Cubic ZnCuCo4S8 from first principles

ZnCuCo4S8 was built from CuCo2S4 (Fd-3m) by replacing 50% of the Cu by Zn in an ordered pattern.

VASP relaxed the cell in PBE, with PBE PAW potentials (S, Co, Cu, Zn), a 500 eV cutoff, Gaussian smearing of 0.1 eV. A copy was also relaxed with the machine-learned potential PET-OMat-S.

Computing times, on virtual CPUs of a shared server
Method | k-points | One run
PBE (VASP) | 6×6×6 | 2.2 min on 6 CPUs
PET-OMat-S | n/a | under 1 s on 1 CPU
One run is the wall time to compute the 14-atom cell from scratch, at fixed geometry with those k-points, plus any analysis of its bands, orbitals and charges, which differs between methods.

The density of states is a broadened average over interpolated bands, and can be 20% or more from the value at the Fermi level itself. The orbitals' densities at the program's own Fermi level add up to more than the PBE density of states. Two such values in three are over 10% too low, and some by half. The properties listed below are for a state with no moment on Co. The formation energy's elemental references include the S8 molecule. A review of the runs doubts the density of states, as the average over energy may be centred away from the program's own Fermi level.

The crystal is cubic (F-43m). Its primitive cell in extended XYZ format, in Å:
14
Lattice="0 4.7787 4.7787 4.7786 0 4.7787 4.7786 4.7787 0" pbc="T T T"
S 5.827 8.509 5.827
S 6.104 6.104 3.453
S 3.453 3.453 3.453
S 3.453 6.104 6.104
S 8.509 8.509 8.509
S 8.509 5.827 5.827
S 6.104 3.453 6.104
S 5.827 5.827 8.509
Co 3.575 1.204 3.575
Co 3.575 3.575 1.204
Co 1.204 1.204 1.204
Co 1.204 3.575 3.575
Zn 7.168 7.168 7.168
Cu 4.779 4.779 4.779

Method | Formation energy (eV/atom) | Volume per atom (Å³) | Bulk modulus (GPa) | Density of states within 0.4 eV of E_F (states/eV per atom)
PBE | −0.460 | 15.59 | n/a | 0.36
PET-OMat-S | −0.474 | 15.59 | 101 | n/a

It has no band gap in PBE, and the states at the Fermi level are mainly Co d and S p.

At 0 K, PET-OMat-S finds no imaginary vibration at the zone centre. Its PBE energy of mixing from CuCo2S4 and ZnCo2S4 in the I41/amd structure is +8 meV/atom.